Relaxed structures: TaPdCu4

One point defect at a time was put into TaPdCu4: Cu vacancy; Pd vacancy; Pd-on-Ta antisite. The perfect cell has 24 atoms. Its lattice was held, and the atoms relaxed.

TaPdCu4 (F-43m), relaxed in PBEsol:
{"group": "F-43m", "cell": {"a": 6.717}, "sites": [["Cu", "16e", 0.1249, 0.1249, 0.3751], ["Pd", "4d", 0.25, 0.25, 0.75], ["Ta", "4a", 0, 0, 0]]}

TaPdCu4 (F-43m), relaxed in r2SCAN+SOC:
{"group": "F-43m", "cell": {"a": 6.745}, "sites": [["Cu", "16e", 0.1249, 0.1249, 0.3751], ["Pd", "4d", 0.25, 0.25, 0.75], ["Ta", "4a", 0, 0, 0]]}

A neutral Cu vacancy in TaPdCu4 (F-43m), 24-atom cell, relaxed in r2SCAN:
{"group": "R3m", "cell": {"a": 9.54, "c": 11.684}, "sites": [["Cu", "9b", 0.0001, 0.5, 0.6247], ["Cu", "9b", 0.0827, 0.1653, 0.7782], ["Cu", "9b", 0.1651, 0.0825, 0.471], ["Cu", "18c", 0.0832, 0.4163, 0.7917], ["Pd", "3a", 0, 0, 0.2558], ["Pd", "9b", 0.1706, 0.3412, 0.5816], ["Ta", "3a", 0, 0, 0.9951], ["Ta", "9b", 0.0091, 0.5045, 0.0024]]}

A neutral Cu vacancy in TaPdCu4 (F-43m), 24-atom cell, relaxed in PBEsol:
{"group": "R3m", "cell": {"a": 9.5, "c": 11.635}, "sites": [["Cu", "9b", 0.0827, 0.1654, 0.7777], ["Cu", "9b", 0.1651, 0.0825, 0.4717], ["Cu", "9b", 0.1667, 0.3334, 0.9581], ["Cu", "18c", 0.0832, 0.4163, 0.7917], ["Pd", "3a", 0, 0, 0.2557], ["Pd", "9b", 0.1708, 0.3415, 0.5815], ["Ta", "3a", 0, 0, 0.9951], ["Ta", "9b", 0.0091, 0.5046, 0.0024]]}

A neutral Cu vacancy in TaPdCu4 (F-43m), 24-atom cell, relaxed in r2SCAN+SOC:
{"group": "R3m", "cell": {"a": 9.539, "c": 11.683}, "sites": [["Cu", "9b", 0.0001, 0.5, 0.6247], ["Cu", "9b", 0.0827, 0.1653, 0.7781], ["Cu", "9b", 0.1651, 0.0825, 0.4711], ["Cu", "18c", 0.0832, 0.4163, 0.7917], ["Pd", "3a", 0, 0, 0.2557], ["Pd", "9b", 0.1706, 0.3412, 0.5816], ["Ta", "3a", 0, 0, 0.9951], ["Ta", "9b", 0.0091, 0.5045, 0.0024]]}

A neutral Pd vacancy in TaPdCu4 (F-43m), 24-atom cell, relaxed in r2SCAN:
{"group": "P-43m", "cell": {"a": 6.745}, "sites": [["Cu", "4e", 0.1258, 0.1258, 0.1258], ["Cu", "12i", 0.1276, 0.3761, 0.3761], ["Pd", "3d", 0, 0, 0.5], ["Ta", "4e", 0.2489, 0.2489, 0.7511]]}

A neutral Pd vacancy in TaPdCu4 (F-43m), 24-atom cell, relaxed in PBEsol:
{"group": "P-43m", "cell": {"a": 6.717}, "sites": [["Cu", "4e", 0.1258, 0.1258, 0.1258], ["Cu", "12i", 0.1273, 0.376, 0.376], ["Pd", "3d", 0, 0, 0.5], ["Ta", "4e", 0.2487, 0.2487, 0.7513]]}

A neutral Pd vacancy in TaPdCu4 (F-43m), 24-atom cell, relaxed in r2SCAN+SOC:
{"group": "P-43m", "cell": {"a": 6.745}, "sites": [["Cu", "4e", 0.1258, 0.1258, 0.1258], ["Cu", "12i", 0.1276, 0.3761, 0.3761], ["Pd", "3d", 0, 0, 0.5], ["Ta", "4e", 0.2489, 0.2489, 0.7511]]}

A neutral Pd-on-Ta antisite in TaPdCu4 (F-43m), 24-atom cell, relaxed in r2SCAN:
{"group": "P-43m", "cell": {"a": 6.745}, "sites": [["Cu", "4e", 0.3744, 0.3744, 0.3744], ["Cu", "12i", 0.1232, 0.1232, 0.3726], ["Pd", "1a", 0, 0, 0], ["Pd", "4e", 0.2611, 0.2611, 0.7389], ["Ta", "3c", 0, 0.5, 0.5]]}

A neutral Pd-on-Ta antisite in TaPdCu4 (F-43m), 24-atom cell, relaxed in PBEsol:
{"group": "P-43m", "cell": {"a": 6.717}, "sites": [["Cu", "4e", 0.3744, 0.3744, 0.3744], ["Cu", "12i", 0.1232, 0.1232, 0.3725], ["Pd", "1a", 0, 0, 0], ["Pd", "4e", 0.2605, 0.2605, 0.7395], ["Ta", "3c", 0, 0.5, 0.5]]}

A neutral Pd-on-Ta antisite in TaPdCu4 (F-43m), 24-atom cell, relaxed in r2SCAN+SOC:
{"group": "P-43m", "cell": {"a": 6.745}, "sites": [["Cu", "4e", 0.3744, 0.3744, 0.3744], ["Cu", "12i", 0.1232, 0.1232, 0.3726], ["Pd", "1a", 0, 0, 0], ["Pd", "4e", 0.261, 0.261, 0.739], ["Ta", "3c", 0, 0.5, 0.5]]}
